Hexagonal Ta2V3Si3C from first principles

The starting structure is that of Ta5BGe3 (P63/mcm), with the Ta on one of its sites replaced by V, B replaced by C, and Ge replaced by Si.

VASP relaxed the atoms and the lattice in PBE, with PBE PAW potentials (C, Si, V_pv, Ta_pv), a 520 eV cutoff, Gaussian smearing of 0.1 eV and 4×4×5 k-points along the computed cell's own vectors. The spins are collinear and spin–orbit coupling is left out, so no moment has an orbital part. An atom's moment is the part within a sphere round it, so the atoms' moments needn't add up to the cell's.

Computing times, on virtual CPUs of a shared server
Method | k-points | Work | Runs | Total CPU time
PBE (VASP) | 4×4×5 | 1 cell of 18 atoms, relaxed | 4 | 66 min
A total includes any relaxation, mostly from another method's geometry, and further runs for band edges, spin states, other properties or references, whose cells and meshes can differ.

The PBE formation energy is against the pure elements, each relaxed by the same method, and has no fitted corrections. In a test on known compounds, such values lay typically 0.05 eV per atom from measured enthalpies, and over 0.18 in one case of ten. It doesn't show whether the crystal is stable against other compounds.

Property | Method and value
Net spin moment of the 18-atom cell | PBE gives 0.00 μB
Formation energy | PBE gives −0.448 eV/atom
Volume | PBE gives 13.53 Å³ per atom

In PBE the state given has no atom with a moment of 0.1 μB or more, and no gap or one of under 0.1 eV. Its spins started with sizes of 2.5 μB on V. The crystal was first relaxed from a start with parallel spins, and two other patterns of signs were then tried at that geometry. Both ended with much the same moments as the first. An order that wasn't tried may lie lower. The relaxation kept the symmetry of the atoms and their starting spins. Any distortions of under 0.02 Å were then averaged out.

The crystal is hexagonal, P63/mcm (No. 193), with a = 7.238 Å, c = 5.366 Å. These and the sites are of the conventional cell, and the computed one has 18 atoms.

Element | Site | Position | Spin moment in PBE (μB)
C | 2b | 0, 0, 0 | 0.00
Si | 6g | 0, 0.6021, 1/4 | 0.00
V | 6g | 0, 0.2238, 1/4 | 0.00
Ta | 4d | 1/3, 2/3, 0 | 0.00